Computed properties of BaBeS4 (P21/c)

This crystal was derived from MgBeTe4 (P21/c; itself made from MgO2 by substitution) by replacing Te by S, then replacing Mg by Ba.

How was it computed?
Structure relaxed by PBE in the program Quantum ESPRESSO. Also run on that structure: the hybrid HSE06@PBE (GPAW). Relaxed separately: the machine-learned potential PET-MAD-S 1.6.

Computing times, on virtual CPUs of a shared server
Method | k-points | One run
PBE (Quantum ESPRESSO) | 4×4×4 | 2 min on 4 CPUs
r2SCAN (VASP) | 4×4×4 | not given
HSE06@PBE (GPAW) | 2×2×2 | not given
PET-MAD-S 1.6 | n/a | under 1 s on 1 CPU
One run is the wall time to compute the 12-atom cell from scratch, at fixed geometry with those k-points, plus any analysis of its bands, orbitals and charges, which differs between methods.

The cell's proportions changed by 24% as it relaxed. A machine-learned potential finds that this structure, once disturbed, distorts and gains at least 190 meV per atom. The HSE06@PBE k-mesh misses a band edge, which was reached by a step of 0.59 eV along the PBE bands. The formation energy's elemental references include the S8 molecule.

Where are the atoms?
data_BaBeS4
_symmetry_space_group_name_H-M 'P21/c'
_symmetry_Int_Tables_number 14
_cell_length_a 5.911
_cell_length_b 6.09
_cell_length_c 7.395
_cell_angle_alpha 90
_cell_angle_beta 91.41
_cell_angle_gamma 90
loop_
_atom_site_label
_atom_site_fract_x
_atom_site_fract_y
_atom_site_fract_z
Be1 0 0 0
Ba1 0.5 0 0.5
S1 0.3624 0.01 0.0951
S2 0.0025 0.6101 0.1128

Be has 6 S at 2.24 to 2.94 Å.

What does the calculation predict?
Band gap (eV): PBE gives 0.81, HSE06@PBE gives 1.65
Formation energy (eV/atom): PBE gives −0.730, PET-MAD-S 1.6 gives −0.932
Volume per atom (Å³): PBE gives 22.18, PET-MAD-S 1.6 gives 22.01
Bulk modulus (GPa): PET-MAD-S 1.6 gives 48

In PBE the valence edge is mainly S p.

What is known of its stability?
At 0 K, PET-MAD-S 1.6 finds it unstable, with imaginary vibration at the zone centre (down to 286i cm⁻¹).